Relaxed structures: Hf3TiO8

Hydrostatic pressure was applied to Hf3TiO8. The atoms and the lattice relaxed at each pressure.

Hf3TiO8 (P2/m), at 1.5 GPa, relaxed in r2SCAN (VASP):
{"group": "P2/m", "cell": {"a": 4.743, "b": 3.153, "c": 9.494, "beta": 90.33}, "sites": [["Hf", "1e", 0.5, 0.5, 0], ["Hf", "2m", 0.0016, 0, 0.2574], ["O", "2m", 0.3027, 0, 0.0996], ["O", "2m", 0.3137, 0, 0.5922], ["O", "2n", 0.1938, 0.5, 0.8431], ["O", "2n", 0.2059, 0.5, 0.356], ["Ti", "1h", 0.5, 0.5, 0.5]]}

Hf3TiO8 (P2/m), at 1.5 GPa, relaxed in PBE (GPAW):
{"group": "P2/m", "cell": {"a": 4.802, "b": 3.182, "c": 9.615, "beta": 90.31}, "sites": [["Hf", "1e", 0.5, 0.5, 0], ["Hf", "2m", 0.0014, 0, 0.2582], ["O", "2m", 0.3023, 0, 0.0997], ["O", "2m", 0.3149, 0, 0.5916], ["O", "2n", 0.1939, 0.5, 0.8426], ["O", "2n", 0.2068, 0.5, 0.3568], ["Ti", "1h", 0.5, 0.5, 0.5]]}

Hf3TiO8 (P2/m), at 3 GPa, relaxed in r2SCAN (VASP):
{"group": "P2/m", "cell": {"a": 4.732, "b": 3.148, "c": 9.471, "beta": 90.32}, "sites": [["Hf", "1e", 0.5, 0.5, 0], ["Hf", "2m", 0.0016, 0, 0.2575], ["O", "2m", 0.3025, 0, 0.0996], ["O", "2m", 0.3137, 0, 0.5922], ["O", "2n", 0.194, 0.5, 0.8431], ["O", "2n", 0.206, 0.5, 0.3561], ["Ti", "1h", 0.5, 0.5, 0.5]]}

Hf3TiO8 (P2/m), at 3 GPa, relaxed in PBE (GPAW):
{"group": "P2/m", "cell": {"a": 4.789, "b": 3.178, "c": 9.589, "beta": 90.31}, "sites": [["Hf", "1e", 0.5, 0.5, 0], ["Hf", "2m", 0.0014, 0, 0.2582], ["O", "2m", 0.3021, 0, 0.0997], ["O", "2m", 0.3149, 0, 0.5916], ["O", "2n", 0.1941, 0.5, 0.8426], ["O", "2n", 0.207, 0.5, 0.3569], ["Ti", "1h", 0.5, 0.5, 0.5]]}

Hf3TiO8 (P2/m), at 6 GPa, relaxed in r2SCAN (VASP):
{"group": "P2/m", "cell": {"a": 4.709, "b": 3.14, "c": 9.428, "beta": 90.32}, "sites": [["Hf", "1e", 0.5, 0.5, 0], ["Hf", "2m", 0.0015, 0, 0.2576], ["O", "2m", 0.302, 0, 0.0996], ["O", "2m", 0.3137, 0, 0.5922], ["O", "2n", 0.1943, 0.5, 0.8431], ["O", "2n", 0.2063, 0.5, 0.3562], ["Ti", "1h", 0.5, 0.5, 0.5]]}

Hf3TiO8 (P2/m), at 6 GPa, relaxed in PBE (GPAW):
{"group": "P2/m", "cell": {"a": 4.764, "b": 3.169, "c": 9.541, "beta": 90.3}, "sites": [["Hf", "1e", 0.5, 0.5, 0], ["Hf", "2m", 0.0013, 0, 0.2584], ["O", "2m", 0.3015, 0, 0.0997], ["O", "2m", 0.3149, 0, 0.5916], ["O", "2n", 0.1946, 0.5, 0.8426], ["O", "2n", 0.2072, 0.5, 0.3571], ["Ti", "1h", 0.5, 0.5, 0.5]]}
